Relaxed structures: BaPbSn2S4

Biaxial strain was applied to BaPbSn2S4 in the (010) plane. Positive strain is tensile. Indices refer to the conventional cell of the ordered crystal (C2/m). On the hexagonal axes of the simpler crystal in which Ba and Pb aren't told apart, (010) is of the type {11-20}. The atoms and the rest of the lattice relaxed, so that the only stress is the imposed one.

BaPbSn2S4 (C2/m), relaxed in PBEsol (ABINIT):
{"group": "C2/m", "cell": {"a": 13.876, "b": 4.206, "c": 7.4, "beta": 100.67}, "sites": [["Ba", "2d", 0, 0.5, 0.5], ["Pb", "2a", 0, 0, 0], ["S", "4i", 0.13, 0.5, 0.8909], ["S", "4i", 0.1329, 0, 0.3607], ["Sn", "4i", 0.2455, 0.5, 0.2386]]}

BaPbSn2S4 (C2/m), relaxed in PBE (Quantum ESPRESSO):
{"group": "C2/m", "cell": {"a": 14.115, "b": 4.275, "c": 7.544, "beta": 100.54}, "sites": [["Ba", "2d", 0, 0.5, 0.5], ["Pb", "2a", 0, 0, 0], ["S", "4i", 0.1296, 0.5, 0.8915], ["S", "4i", 0.1305, 0, 0.3576], ["Sn", "4i", 0.241, 0.5, 0.2338]]}

BaPbSn2S4 (C2/m), +0.5% biaxial strain in the (010) plane, relaxed in PBEsol (ABINIT):
{"group": "C2/m", "cell": {"a": 13.946, "b": 4.19, "c": 7.438, "beta": 100.67}, "sites": [["Ba", "2d", 0, 0.5, 0.5], ["Pb", "2a", 0, 0, 0], ["S", "4i", 0.13, 0.5, 0.8912], ["S", "4i", 0.1324, 0, 0.3595], ["Sn", "4i", 0.2442, 0.5, 0.237]]}

BaPbSn2S4 (C2/m), +1% biaxial strain in the (010) plane, relaxed in PBEsol (ABINIT):
{"group": "C2/m", "cell": {"a": 14.016, "b": 4.176, "c": 7.475, "beta": 100.67}, "sites": [["Ba", "2d", 0, 0.5, 0.5], ["Pb", "2a", 0, 0, 0], ["S", "4i", 0.13, 0.5, 0.8914], ["S", "4i", 0.1318, 0, 0.3584], ["Sn", "4i", 0.2427, 0.5, 0.2354]]}

BaPbSn2S4 (C2/m), +1.5% biaxial strain in the (010) plane, relaxed in PBEsol (ABINIT):
{"group": "C2/m", "cell": {"a": 14.085, "b": 4.162, "c": 7.512, "beta": 100.67}, "sites": [["Ba", "2d", 0, 0.5, 0.5], ["Pb", "2a", 0, 0, 0], ["S", "4i", 0.1301, 0.5, 0.8918], ["S", "4i", 0.1312, 0, 0.3572], ["Sn", "4i", 0.2419, 0.5, 0.2343]]}

BaPbSn2S4 (C2/m), +1.5% biaxial strain in the (010) plane, relaxed in PBE (Quantum ESPRESSO):
{"group": "C2/m", "cell": {"a": 14.329, "b": 4.234, "c": 7.658, "beta": 100.54}, "sites": [["Ba", "2d", 0, 0.5, 0.5], ["Pb", "2a", 0, 0, 0], ["S", "4i", 0.1284, 0, 0.3531], ["S", "4i", 0.1297, 0.5, 0.8926], ["Sn", "4i", 0.2372, 0.5, 0.2289]]}

BaPbSn2S4 (C2/m), +1.5% biaxial strain in the (010) plane, other dimensions held, relaxed in PBEsol (ABINIT):
{"group": "C2/m", "cell": {"a": 14.085, "b": 4.206, "c": 7.512, "beta": 100.67}, "sites": [["Ba", "2d", 0, 0.5, 0.5], ["Pb", "2a", 0, 0, 0], ["S", "4i", 0.1299, 0.5, 0.8922], ["S", "4i", 0.1311, 0, 0.3569], ["Sn", "4i", 0.2415, 0.5, 0.2339]]}
